Computed properties of BaMoSbO6 (P-31c)

BaMoSbO6 was derived from BaMoAsO6 (P312) by rearranging the As and Mo atoms into a pattern of space group P-31c, then replacing As by Sb.

Structure relaxed by r2SCAN in the program VASP. Relaxed separately: the machine-learned potential PET-OMat-S.

Computing times, on virtual CPUs of a shared Intel Xeon server
Method | k-points | One run
r2SCAN (VASP) | 7×7×3 | not given
r2SCAN (GPAW) | 7×7×3 | 22 min on 8 CPUs
MS1 (VASP) | 7×7×3 | not given
HSE06 (VASP) | 4×4×2 | not given
PET-OMat-S | n/a | under 1 s on 1 CPU
PBEsol+DMFT (w2dynamics) | 8×8×4 | not given
One run is the wall time to compute the 18-atom cell from scratch, at fixed geometry with those k-points, plus any analysis of its bands, orbitals and charges, which differs between methods. DMFT's k-points and times are for primitive cells, which can have fewer atoms, and one run covers its bands and all the iterations of its loop.

The density of states is a broadened average over interpolated bands, and can be 20% or more from the value at the Fermi level itself.

Property | r2SCAN | PET-OMat-S
Formation energy (eV/atom) | −2.262 | n/a
Volume per atom (Å³) | 15.66 | 16.29
Bulk modulus (GPa) | n/a | 85
Density of states within 0.4 eV of E_F (states/eV per atom) | 0.26 | n/a

It has no band gap in r2SCAN, and the states at the Fermi level are mainly Mo d. Dynamical mean-field theory (PBEsol+DMFT in w2dynamics; U = 3.7 eV and J = 0.53 eV on Mo d; a static U of 8 eV on O p and 2 eV on Sb p) describes the paramagnet at 600 K. Such results depend on U and J, and some true Mott insulators stay metals. The paramagnet is a bad metal, in which d electrons of Mo scatter too strongly to form quasiparticles, so it has no mass enhancement. It has no large unscreened d moment.

At 0 K, PET-OMat-S finds no imaginary vibration in a supercell of 72 atoms.

data_BaMoSbO6
_symmetry_space_group_name_H-M 'P-31c'
_symmetry_Int_Tables_number 163
_cell_length_a 5.378
_cell_length_b 5.378
_cell_length_c 11.249
_cell_angle_alpha 90
_cell_angle_beta 90
_cell_angle_gamma 120
loop_
_atom_site_label
_atom_site_fract_x
_atom_site_fract_y
_atom_site_fract_z
O1 0.0073 0.4049 0.1504
Sb1 0.6667 0.3333 0.25
Mo1 0.3333 0.6667 0.25
Ba1 0 0 0